Relaxed structures: Mo2Se3Te

Biaxial strain was applied to Mo2Se3Te in the (0001) plane. Positive strain is tensile. The atoms and the rest of the lattice relaxed, so that the only stress is the imposed one.

Mo2Se3Te (P3m1), -0.8% biaxial strain in the (0001) plane, relaxed in rev-vdW-DF2 (VASP):
{"group": "P3m1", "cell": {"a": 3.334, "c": 13.32}, "sites": [["Mo", "1a", 0, 0, 0.2545], ["Mo", "1c", "2/3", "1/3", 0.739], ["Se", "1a", 0, 0, 0.615], ["Se", "1c", "2/3", "1/3", 0.1294], ["Se", "1c", "2/3", "1/3", 0.3798], ["Te", "1a", 0, 0, 0.8823]]}

Mo2Se3Te (P3m1), +0.8% biaxial strain in the (0001) plane, relaxed in rev-vdW-DF2 (VASP):
{"group": "P3m1", "cell": {"a": 3.387, "c": 13.218}, "sites": [["Mo", "1a", 0, 0, 0.2545], ["Mo", "1c", "2/3", "1/3", 0.739], ["Se", "1a", 0, 0, 0.6155], ["Se", "1c", "2/3", "1/3", 0.1299], ["Se", "1c", "2/3", "1/3", 0.3794], ["Te", "1a", 0, 0, 0.8817]]}

Mo2Se3Te (P3m1), +1.6% biaxial strain in the (0001) plane, relaxed in rev-vdW-DF2 (VASP):
{"group": "P3m1", "cell": {"a": 3.414, "c": 13.17}, "sites": [["Mo", "1a", 0, 0, 0.2545], ["Mo", "1c", "2/3", "1/3", 0.739], ["Se", "1a", 0, 0, 0.6158], ["Se", "1c", "2/3", "1/3", 0.1301], ["Se", "1c", "2/3", "1/3", 0.3792], ["Te", "1a", 0, 0, 0.8814]]}

Mo2Se3Te (P3m1), +1.6% biaxial strain in the (0001) plane, other dimensions held, relaxed in rev-vdW-DF2 (VASP):
{"group": "P3m1", "cell": {"a": 3.414, "c": 13.269}, "sites": [["Mo", "1a", 0, 0, 0.2545], ["Mo", "1c", "2/3", "1/3", 0.7391], ["Se", "1a", 0, 0, 0.6167], ["Se", "1c", "2/3", "1/3", 0.1309], ["Se", "1c", "2/3", "1/3", 0.3783], ["Te", "1a", 0, 0, 0.8805]]}
